Tetragonal BaLaGaO4 from first principles

The starting structure is that of SrLaAlO4 (I4mm), with Al replaced by Ga and Sr replaced by Ba.

VASP relaxed the cell in PBE, with PBE PAW potentials (O, Ga_d, Ba_sv, La), a 520 eV cutoff, Gaussian smearing of 0.02 eV. That geometry also served for G0W0@PBE (VASP) and r2SCAN (GPAW). A copy was also relaxed with the machine-learned potential MACE-MPA-0+D3(BJ).

Computing times, on virtual CPUs of a shared server
Method | k-points | One run
PBE (VASP) | 7×7×7 | not given
r2SCAN (GPAW) | 7×7×7 | 23 min on 2 CPUs
HSE06@PBE (GPAW) | 4×4×4 | 7.6 min on 2 CPUs
G0W0@PBE (VASP) | 3×3×3 | not given
MACE-MPA-0+D3(BJ) | n/a | under 1 s on 1 CPU
One run is the wall time to compute the 7-atom cell from scratch, at fixed geometry with those k-points, plus any analysis of its bands, orbitals and charges, which differs between methods.

The G0W0@PBE k-mesh misses a band edge, which was reached by a step of 0.08 eV along the PBE bands. In PBE, the valence edge lies off the points of symmetry and was only roughly located, which at times puts the hole mass 10% or more off.

The crystal is tetragonal (I4mm). Its primitive cell in extended XYZ format, in Å:
7
Lattice="0 2.8082 -2.8082 0 2.8082 2.8082 6.4978 0 -2.8082" pbc="T T T"
O 2.054 2.808 -2.808
O 4.23 2.808 0
O 0.135 4.212 -1.404
O 0.135 1.404 -1.404
Ga 0.014 2.808 -2.808
Ba 4.617 2.808 -2.808
La 1.811 2.808 0

Ga has 6 O at 1.99 to 2.28 Å.

At 0 K, PBE finds no imaginary vibration at the zone centre, though MACE-MPA-0+D3(BJ) finds it unstable, with imaginary vibration in a supercell of 28 atoms (down to 83i cm⁻¹).

Band gap (eV): PBE gives 3.09, G0W0@PBE gives 4.87, r2SCAN gives 3.51
Formation energy (eV/atom): PBE gives −2.628, MACE-MPA-0+D3(BJ) gives −2.886
Volume per atom (Å³): PBE gives 14.64, MACE-MPA-0+D3(BJ) gives 14.23
Bulk modulus (GPa): PBE gives 113, MACE-MPA-0+D3(BJ) gives 132
Harmonic-mean electron mass (m_e): PBE gives 0.645, r2SCAN gives 0.624
Harmonic-mean hole mass (m_e): PBE gives 1.61, r2SCAN gives 1.57

In PBE the gap is indirect; the valence edge is mainly O p; the conduction edge is mainly La d and Ba d.